Relaxed structures: CsVSe3

In CsVSe3, every Se atom was replaced by S or Te. Each began in the structure of CsVSe3, and the atoms and the lattice relaxed within its symmetry.

CsVSe3 (C2221), relaxed in HSE06 (our DFT code):
{"group": "C222_1", "cell": {"a": 7.684, "b": 13.487, "c": 5.694}, "sites": [["Cs", "4b", 0, 0.176, 0.75], ["Se", "4b", 0, 0.3551, 0.25], ["Se", "8c", 0.227, 0.4296, 0.7756], ["V", "4a", 0.05, 0.5, 0.5]]}

CsVSe3 (C2221), relaxed in LDA (SIESTA):
{"group": "C222_1", "cell": {"a": 7.14, "b": 12.593, "c": 5.648}, "sites": [["Cs", "4b", 0, 0.1771, 0.75], ["Se", "4b", 0, 0.3444, 0.25], ["Se", "8c", 0.2466, 0.4239, 0.7766], ["V", "4a", 0.0537, 0.5, 0.5]]}

CsVS3 (C2221), unstable to distortion according to a learned potential, relaxed in PBEsol (our DFT code):
{"group": "C222_1", "cell": {"a": 7.241, "b": 12.582, "c": 5.432}, "sites": [["Cs", "4b", 0, 0.1765, 0.75], ["S", "4b", 0, 0.3549, 0.25], ["S", "8c", 0.2282, 0.4289, 0.7782], ["V", "4a", 0.0552, 0.5, 0.5]]}

CsVS3 (C2221), unstable to distortion according to a learned potential, relaxed in HSE06 (our DFT code):
{"group": "C222_1", "cell": {"a": 7.483, "b": 12.929, "c": 5.566}, "sites": [["Cs", "4b", 0, 0.1756, 0.25], ["S", "4b", 0, 0.3616, 0.75], ["S", "8c", 0.2245, 0.4289, 0.2639], ["V", "4a", 0.0632, 0.5, 0]]}

CsVS3 (C2221), unstable to distortion according to a learned potential, relaxed in LDA (SIESTA):
{"group": "C222_1", "cell": {"a": 6.934, "b": 12.225, "c": 5.408}, "sites": [["Cs", "4b", 0, 0.1774, 0.75], ["S", "4b", 0, 0.3505, 0.25], ["S", "8c", 0.2386, 0.4266, 0.7759], ["V", "4a", 0.0558, 0.5, 0.5]]}

CsVTe3 (C2221), relaxed in HSE06 (our DFT code):
{"group": "C222_1", "cell": {"a": 8.096, "b": 14.44, "c": 6.055}, "sites": [["Cs", "4b", 0, 0.1788, 0.75], ["Te", "4b", 0, 0.3511, 0.25], ["Te", "8c", 0.2351, 0.4292, 0.783], ["V", "4a", 0.048, 0.5, 0.5]]}

CsVTe3 (C2221), relaxed in LDA (SIESTA):
{"group": "C222_1", "cell": {"a": 7.516, "b": 13.386, "c": 6.026}, "sites": [["Cs", "4b", 0, 0.1806, 0.75], ["Te", "4b", 0, 0.3397, 0.25], ["Te", "8c", 0.2444, 0.077, 0.2814], ["V", "4a", 0.0516, 0.5, 0.5]]}

CsVTe3 (C2221), held on the lattice of CsVSe3, relaxed in r2SCAN (our DFT code):
{"group": "C222_1", "cell": {"a": 7.635, "b": 13.31, "c": 5.759}, "sites": [["Cs", "4b", 0, 0.1778, 0.75], ["Te", "4b", 0, 0.3374, 0.25], ["Te", "8c", 0.2456, 0.0773, 0.2834], ["V", "4a", 0.0483, 0.5, 0.5]]}

CsVTe3 (C2221), held on the lattice of CsVSe3, relaxed in PBEsol (our DFT code):
{"group": "C222_1", "cell": {"a": 7.42, "b": 13.037, "c": 5.646}, "sites": [["Cs", "4b", 0, 0.1805, 0.75], ["Te", "4b", 0, 0.3347, 0.25], ["Te", "8c", 0.2387, 0.078, 0.2857], ["V", "4a", 0.0479, 0.5, 0.5]]}

CsVTe3 (C2221), held on the lattice of CsVSe3, relaxed in HSE06 (our DFT code):
{"group": "C222_1", "cell": {"a": 7.689, "b": 13.479, "c": 5.69}, "sites": [["Cs", "4b", 0, 0.1793, 0.75], ["Te", "4b", 0, 0.3398, 0.25], ["Te", "8c", 0.2487, 0.0752, 0.2843], ["V", "4a", 0.0472, 0.5, 0.5]]}

CsVTe3 (C2221), held on the lattice of CsVSe3, relaxed in LDA (SIESTA):
{"group": "C222_1", "cell": {"a": 7.15, "b": 12.589, "c": 5.644}, "sites": [["Cs", "4b", 0, 0.1787, 0.75], ["Te", "4b", 0, 0.3299, 0.25], ["Te", "8c", 0.2327, 0.0816, 0.2805], ["V", "4a", 0.0463, 0.5, 0.5]]}
